Computed properties of La2CuGa (Pmm2)

This crystal was modelled from La2CuAl (Pmm2) by replacing Al by Ga.

Our DFT code relaxed the cell in PBEsol, with our DFT code's soft PAW datasets, plane waves to 420 eV, Gaussian smearing of 0.1 eV. A copy was also relaxed with the machine-learned potential PET-OMat-S.

Computing times, on virtual CPUs of a shared AMD EPYC server
Method | k-points | One run
PBEsol (our DFT code) | 11×8×7 | 50 s on 1 CPU
r2SCAN (our DFT code) | 11×8×7 | 74 s on 1 CPU
mBEEF (VASP) | 11×8×7 | not given
HSE06 (our DFT code) | 9×7×6 | 79 s on 4 CPUs
PET-OMat-S | n/a | under 1 s on 1 CPU
One run is the wall time to compute the 4-atom cell from scratch, at fixed geometry with those k-points, plus any analysis of its bands, orbitals and charges, which differs between methods.

The plasma energy is the unscreened one, from the bands' slopes on the Fermi surface, which was sampled on a fine grid of its own, and not on the k-mesh. It is not the plasmon's energy, which is shifted by transitions between bands. Among metals that have been measured, Drude fits to optical data mostly come within 10% of such values for simple and noble metals. They are up to about 40% lower for transition metals and their compounds, and lower still for strongly correlated ones. The mean over directions is a root mean square. The resistivity is only the part that phonons cause in a perfect, ordered crystal, by the Boltzmann equation with harmonic phonons and no thermal expansion. In tests, half of 74 compounds measured 1.1 to 2 times r2SCAN's value, or 1.2 to 2.1 times PBEsol's, in part from their defects. A quarter measured more, carbides often several times as much, and a few about a third less than was computed. With a mean free path under about 3 nm a real metal's resistivity begins to saturate. That is left out, and may be why PBEsol puts titanium's and vanadium's about 25% high. Vanadium's is 60% high in r2SCAN, which makes its coupling too strong. The mean over directions is the inverse of the mean conductivity, and is near a polycrystal's value.

data_La2CuGa
_symmetry_space_group_name_H-M 'Pmm2'
_symmetry_Int_Tables_number 25
_cell_length_a 3.644
_cell_length_b 4.719
_cell_length_c 5.402
_cell_angle_alpha 90
_cell_angle_beta 90
_cell_angle_gamma 90
loop_
_atom_site_label
_atom_site_fract_x
_atom_site_fract_y
_atom_site_fract_z
Ga1 0.5 0.5 0.8574
Cu1 0.5 0 0.5611
La1 0 0 0.0085
La2 0 0.5 0.3953

Property | PBEsol | PET-OMat-S
Formation energy (eV/atom) | −0.331 | −0.352
Volume per atom (Å³) | 23.22 | 24.92
Resistivity from phonons at 300 K (mean over directions), in μΩ cm | 87.3 | n/a
Drude plasma energy (mean over directions), in eV | 3.27 | n/a

It has no band gap in PBEsol. It has none in HSE06 either. r2SCAN in our DFT code disagrees on the resistivity from phonons at 300 K (mean over directions), giving 139.6 μΩ cm.

At 0 K, PBEsol finds no imaginary vibration in a supercell of 96 atoms.